Relaxed structures: Mg2ZnAl

The Al and Zn atoms of Mg2ZnAl were arranged in different patterns on the sites that they share. All patterns used one cell of 16 atoms with 8 of these sites, and the atoms and the lattice relaxed.

Mg2ZnAl (Pm), relaxed in r2SCAN (VASP):
{"group": "Pm", "cell": {"a": 3.175, "b": 4.361, "c": 5.565, "beta": 106.12}, "sites": [["Al", "1b", 0.3958, 0.5, 0.7947], ["Mg", "1a", 0.9975, 0, 0.0004], ["Mg", "1b", 0.6685, 0.5, 0.3331], ["Zn", "1a", 0.2653, 0, 0.526]]}

Mg2ZnAl (Pm), relaxed in PBEsol (VASP):
{"group": "Pm", "cell": {"a": 3.131, "b": 4.392, "c": 5.594, "beta": 105.96}, "sites": [["Al", "1b", 0.3972, 0.5, 0.795], ["Mg", "1a", 0.9999, 0, 0.0022], ["Mg", "1b", 0.6672, 0.5, 0.3316], ["Zn", "1a", 0.2628, 0, 0.5254]]}

Mg2ZnAl (P21/m), P21/m order with 100% unlike pairs, relaxed in r2SCAN (VASP):
{"group": "P2_1/m", "cell": {"a": 5.534, "b": 4.354, "c": 6.473, "beta": 107.71}, "sites": [["Al", "2e", 0.1393, 0.75, 0.2635], ["Mg", "2e", 0.31, 0.25, 0.5794], ["Mg", "2e", 0.3499, 0.25, 0.0863], ["Zn", "2e", 0.1302, 0.75, 0.802]]}

Mg2ZnAl (P21/m), P21/m order with 100% unlike pairs, relaxed in PBEsol (VASP):
{"group": "P2_1/m", "cell": {"a": 5.595, "b": 4.386, "c": 6.297, "beta": 106.85}, "sites": [["Al", "2e", 0.1356, 0.75, 0.2685], ["Mg", "2e", 0.3198, 0.25, 0.5812], ["Mg", "2e", 0.3489, 0.25, 0.086], ["Zn", "2e", 0.1333, 0.75, 0.796]]}

Mg2ZnAl (P1), relaxed in PBEsol (VASP):
16
Lattice="-4.3815 1.5938 -5.3532 4.3935 1.6002 -5.3613 0.0015 -4.7147 -5.3346" pbc="T T T"
Zn 0.01 -1.414 -13.21
Al -2.164 -1.739 -11.78
Al 2.199 -1.437 -11.742
Mg -0.075 0.059 -10.707
Mg 4.334 -3.103 -10.631
Mg -2.135 1.59 -8.986
Mg -2.087 -1.566 -8.899
Mg 2.124 1.627 -8.91
Mg 2.084 -1.547 -8.818
Zn 0.004 0.126 -7.856
Zn -0.002 -3.332 -7.845
Al -2.176 0.026 -6.4
Zn 2.202 0.121 -6.448
Mg 0.12 -1.556 -5.455
Mg 0.079 1.581 -5.323
Al -0.015 -1.572 -2.555

Mg2ZnAl (P21/m), P21/m order with 0% unlike pairs, relaxed in r2SCAN (VASP):
{"group": "P2_1/m", "cell": {"a": 5.572, "b": 4.389, "c": 6.375, "beta": 107.21}, "sites": [["Al", "2e", 0.1398, 0.75, 0.5355], ["Mg", "2e", 0.3251, 0.25, 0.3244], ["Mg", "2e", 0.3339, 0.25, 0.842], ["Zn", "2e", 0.1343, 0.75, 0.035]]}

Mg2ZnAl (P21/m), P21/m order with 0% unlike pairs, relaxed in PBEsol (VASP):
{"group": "P2_1/m", "cell": {"a": 5.593, "b": 4.425, "c": 6.249, "beta": 106.26}, "sites": [["Al", "2e", 0.1404, 0.75, 0.5343], ["Mg", "2e", 0.3269, 0.25, 0.3244], ["Mg", "2e", 0.3374, 0.25, 0.8399], ["Zn", "2e", 0.1332, 0.75, 0.0341]]}
